Relaxed structures: TaNbNi6

Biaxial strain was applied to TaNbNi6 in the (100) plane. Positive strain is tensile. Indices refer to the conventional cell of the ordered crystal (Pmm2). The atoms and the rest of the lattice relaxed, so that the only stress is the imposed one.

TaNbNi6 (Pmm2), relaxed in rSCAN (VASP):
{"group": "Pmm2", "cell": {"a": 4.21, "b": 5.055, "c": 4.505}, "sites": [["Nb", "1d", 0.5, 0.5, 0.6507], ["Ni", "1b", 0, 0.5, 0.3175], ["Ni", "1c", 0.5, 0, 0.682], ["Ni", "2g", 0, 0.2489, 0.8419], ["Ni", "2h", 0.5, 0.2505, 0.1583], ["Ta", "1a", 0, 0, 0.3493]]}

TaNbNi6 (Pmm2), -1.5% biaxial strain in the (100) plane, relaxed in PBE (VASP):
{"group": "Pmm2", "cell": {"a": 4.302, "b": 5.037, "c": 4.483}, "sites": [["Nb", "1d", 0.5, 0.5, 0.6515], ["Ni", "1b", 0, 0.5, 0.3204], ["Ni", "1c", 0.5, 0, 0.6796], ["Ni", "2g", 0, 0.2507, 0.8408], ["Ni", "2h", 0.5, 0.2492, 0.1593], ["Ta", "1a", 0, 0, 0.3484]]}

TaNbNi6 (Pmm2), -0.75% biaxial strain in the (100) plane, relaxed in PBE (VASP):
{"group": "Pmm2", "cell": {"a": 4.277, "b": 5.075, "c": 4.518}, "sites": [["Nb", "1d", 0.5, 0.5, 0.6513], ["Ni", "1b", 0, 0.5, 0.3198], ["Ni", "1c", 0.5, 0, 0.6801], ["Ni", "2g", 0, 0.25, 0.8409], ["Ni", "2h", 0.5, 0.2498, 0.1592], ["Ta", "1a", 0, 0, 0.3486]]}

TaNbNi6 (Pmm2), +0.75% biaxial strain in the (100) plane, relaxed in PBE (VASP):
{"group": "Pmm2", "cell": {"a": 4.227, "b": 5.152, "c": 4.586}, "sites": [["Nb", "1d", 0.5, 0.5, 0.6511], ["Ni", "1b", 0, 0.5, 0.3186], ["Ni", "1c", 0.5, 0, 0.681], ["Ni", "2g", 0, 0.2486, 0.8411], ["Ni", "2h", 0.5, 0.2509, 0.1591], ["Ta", "1a", 0, 0, 0.349]]}

TaNbNi6 (Pmm2), +1.5% biaxial strain in the (100) plane, relaxed in PBE (VASP):
{"group": "Pmm2", "cell": {"a": 4.203, "b": 5.19, "c": 4.62}, "sites": [["Nb", "1d", 0.5, 0.5, 0.6509], ["Ni", "1b", 0, 0.5, 0.318], ["Ni", "1c", 0.5, 0, 0.6814], ["Ni", "2g", 0, 0.2478, 0.8413], ["Ni", "2h", 0.5, 0.2515, 0.159], ["Ta", "1a", 0, 0, 0.3493]]}

TaNbNi6 (Pmm2), +1.5% biaxial strain in the (100) plane, relaxed in rSCAN (VASP):
{"group": "Pmm2", "cell": {"a": 4.161, "b": 5.131, "c": 4.573}, "sites": [["Nb", "1d", 0.5, 0.5, 0.6502], ["Ni", "1b", 0, 0.5, 0.3166], ["Ni", "1c", 0.5, 0, 0.6827], ["Ni", "2g", 0, 0.2475, 0.8425], ["Ni", "2h", 0.5, 0.2517, 0.1579], ["Ta", "1a", 0, 0, 0.3498]]}

TaNbNi6 (Pmm2), +1.5% biaxial strain in the (100) plane, other dimensions held, relaxed in PBE (VASP):
{"group": "Pmm2", "cell": {"a": 4.252, "b": 5.19, "c": 4.62}, "sites": [["Nb", "1d", 0.5, 0.5, 0.6508], ["Ni", "1b", 0, 0.5, 0.319], ["Ni", "1c", 0.5, 0, 0.6804], ["Ni", "2g", 0, 0.2484, 0.8409], ["Ni", "2h", 0.5, 0.2509, 0.1593], ["Ta", "1a", 0, 0, 0.3493]]}
